Triclinic ScICl from first principles

This crystal was derived from ScICl (P-1) by rearranging the Cl and I atoms into a pattern of space group P1.

The geometry is from rev-vdW-DF2 (VASP, 450 eV cutoff). Single-point runs followed with r2SCAN+D3(BJ) (VASP).

Computing times, on virtual CPUs of a shared Intel Xeon server
Method | k-points | One run
rev-vdW-DF2 (VASP) | 5×5×5 | 3.6 min on 12 CPUs
r2SCAN+D3(BJ) (VASP) | 5×5×5 | 5 min on 6 CPUs
One run is the wall time to compute the 12-atom cell from scratch, at fixed geometry with those k-points, plus any analysis of its bands, orbitals and charges, which differs between methods.

The formation energy's elemental references include the I2 molecule. The density of states is a broadened average over interpolated bands, and can be 20% or more from the value at the Fermi level itself. In rev-vdW-DF2 another ordering, of space group P-1, lies 5 meV/atom lower.

Property | rev-vdW-DF2 | r2SCAN+D3(BJ)
Formation energy (eV/atom) | −1.753 | n/a
Volume per atom (Å³) | 28.46 | n/a
Density of states within 0.4 eV of E_F (states/eV per atom) | 0.70 | 0.63

It has no band gap in rev-vdW-DF2, and the states at the Fermi level are mainly Sc d. The hybrid HSE06+D3(BJ) in the program VASP has no result, as it failed a test of convergence.

The crystal is triclinic (P1). Its primitive cell in POSCAR format:
ScICl
1.0
-1.7199 -2.6769 7.1457
3.8387 6.5061 -0.427
-3.7303 6.437 -0.5243
Cl I Sc
4 4 4
Direct
0.3038 0.4934 0.3276
0.3014 0.9915 0.8268
0.7215 0.5174 0.6719
0.7072 0.0167 0.6727
0.748 0.0318 0.1765
0.7889 0.5479 0.1753
0.1878 0.4389 0.8208
0.2418 0.9627 0.3263
0.4973 0.2861 0.9775
0.4986 0.7253 0.5368
0.4966 0.7278 0.9873
0.5072 0.2603 0.5005